Relaxed structures: SiGe4

Hydrostatic pressure was applied to SiGe4. The atoms and the lattice relaxed at each pressure.

SiGe4 (R-3m), at 1.5 GPa, relaxed in HSE06 (VASP):
{"group": "R-3m", "cell": {"a": 3.955, "c": 48.398}, "sites": [["Ge", "6c", 0, 0, 0.074], ["Ge", "6c", 0, 0, 0.1244], ["Ge", "6c", 0, 0, 0.2764], ["Ge", "6c", 0, 0, 0.4748], ["Si", "6c", 0, 0, 0.3259]]}

SiGe4 (R-3m), at 1.5 GPa, relaxed in PBEsol (VASP):
{"group": "R-3m", "cell": {"a": 3.949, "c": 48.311}, "sites": [["Ge", "6c", 0, 0, 0.074], ["Ge", "6c", 0, 0, 0.1244], ["Ge", "6c", 0, 0, 0.2764], ["Ge", "6c", 0, 0, 0.4748], ["Si", "6c", 0, 0, 0.3259]]}

SiGe4 (R-3m), at 1.5 GPa, relaxed in r2SCAN (VASP):
{"group": "R-3m", "cell": {"a": 3.952, "c": 48.38}, "sites": [["Ge", "6c", 0, 0, 0.0741], ["Ge", "6c", 0, 0, 0.1244], ["Ge", "6c", 0, 0, 0.2764], ["Ge", "6c", 0, 0, 0.4748], ["Si", "6c", 0, 0, 0.3259]]}

SiGe4 (R-3m), at 3 GPa, relaxed in HSE06 (VASP):
{"group": "R-3m", "cell": {"a": 3.932, "c": 48.116}, "sites": [["Ge", "6c", 0, 0, 0.074], ["Ge", "6c", 0, 0, 0.1244], ["Ge", "6c", 0, 0, 0.2764], ["Ge", "6c", 0, 0, 0.4748], ["Si", "6c", 0, 0, 0.3259]]}

SiGe4 (R-3m), at 3 GPa, relaxed in PBEsol (VASP):
{"group": "R-3m", "cell": {"a": 3.925, "c": 48.023}, "sites": [["Ge", "6c", 0, 0, 0.074], ["Ge", "6c", 0, 0, 0.1244], ["Ge", "6c", 0, 0, 0.2764], ["Ge", "6c", 0, 0, 0.4748], ["Si", "6c", 0, 0, 0.3259]]}

SiGe4 (R-3m), at 3 GPa, relaxed in r2SCAN (VASP):
{"group": "R-3m", "cell": {"a": 3.929, "c": 48.1}, "sites": [["Ge", "6c", 0, 0, 0.0741], ["Ge", "6c", 0, 0, 0.1244], ["Ge", "6c", 0, 0, 0.2764], ["Ge", "6c", 0, 0, 0.4748], ["Si", "6c", 0, 0, 0.3259]]}

SiGe4 (R-3m), at 4.5 GPa, relaxed in HSE06 (VASP):
{"group": "R-3m", "cell": {"a": 3.912, "c": 47.861}, "sites": [["Ge", "6c", 0, 0, 0.074], ["Ge", "6c", 0, 0, 0.1244], ["Ge", "6c", 0, 0, 0.2764], ["Ge", "6c", 0, 0, 0.4748], ["Si", "6c", 0, 0, 0.3259]]}

SiGe4 (R-3m), at 4.5 GPa, relaxed in PBEsol (VASP):
{"group": "R-3m", "cell": {"a": 3.904, "c": 47.758}, "sites": [["Ge", "6c", 0, 0, 0.074], ["Ge", "6c", 0, 0, 0.1244], ["Ge", "6c", 0, 0, 0.2764], ["Ge", "6c", 0, 0, 0.4748], ["Si", "6c", 0, 0, 0.3259]]}

SiGe4 (R-3m), at 4.5 GPa, relaxed in r2SCAN (VASP):
{"group": "R-3m", "cell": {"a": 3.91, "c": 47.859}, "sites": [["Ge", "6c", 0, 0, 0.0741], ["Ge", "6c", 0, 0, 0.1244], ["Ge", "6c", 0, 0, 0.2764], ["Ge", "6c", 0, 0, 0.4748], ["Si", "6c", 0, 0, 0.3259]]}
